Relaxed structures: HfTa2C3

In HfTa2C3, every Hf atom was replaced by Zr or Nb. Each began in the structure of HfTa2C3, and the atoms and the lattice relaxed within its symmetry.

ZrTa2C3 (P-3m1), relaxed in PBE (CP2K):
{"group": "P-3m1", "cell": {"a": 3.2, "c": 7.864}, "sites": [["C", "1b", 0, 0, 0.5], ["C", "2d", "1/3", "2/3", 0.1796], ["Ta", "2d", "1/3", "2/3", 0.6624], ["Zr", "1a", 0, 0, 0]]}

NbTa2C3 (P-3m1), relaxed in PBE (CP2K):
{"group": "P-3m1", "cell": {"a": 3.155, "c": 7.737}, "sites": [["C", "1b", 0, 0, 0.5], ["C", "2d", "1/3", "2/3", 0.1702], ["Nb", "1a", 0, 0, 0], ["Ta", "2d", "1/3", "2/3", 0.6674]]}

NbTa2C3 (P-3m1), held on the lattice of HfTa2C3, relaxed in PBEsol (our DFT code):
{"group": "P-3m1", "cell": {"a": 3.175, "c": 7.779}, "sites": [["C", "1b", 0, 0, 0.5], ["C", "2d", "1/3", "2/3", 0.1692], ["Nb", "1a", 0, 0, 0], ["Ta", "2d", "1/3", "2/3", 0.6676]]}

NbTa2C3 (P-3m1), held on the lattice of HfTa2C3, relaxed in r2SCAN (our DFT code):
{"group": "P-3m1", "cell": {"a": 3.194, "c": 7.818}, "sites": [["C", "1b", 0, 0, 0.5], ["C", "2d", "1/3", "2/3", 0.1701], ["Nb", "1a", 0, 0, 0], ["Ta", "2d", "1/3", "2/3", 0.6677]]}

NbTa2C3 (P-3m1), held on the lattice of HfTa2C3, relaxed in PBE (CP2K):
{"group": "P-3m1", "cell": {"a": 3.187, "c": 7.802}, "sites": [["C", "1b", 0, 0, 0.5], ["C", "2d", "1/3", "2/3", 0.1705], ["Nb", "1a", 0, 0, 0], ["Ta", "2d", "1/3", "2/3", 0.6676]]}
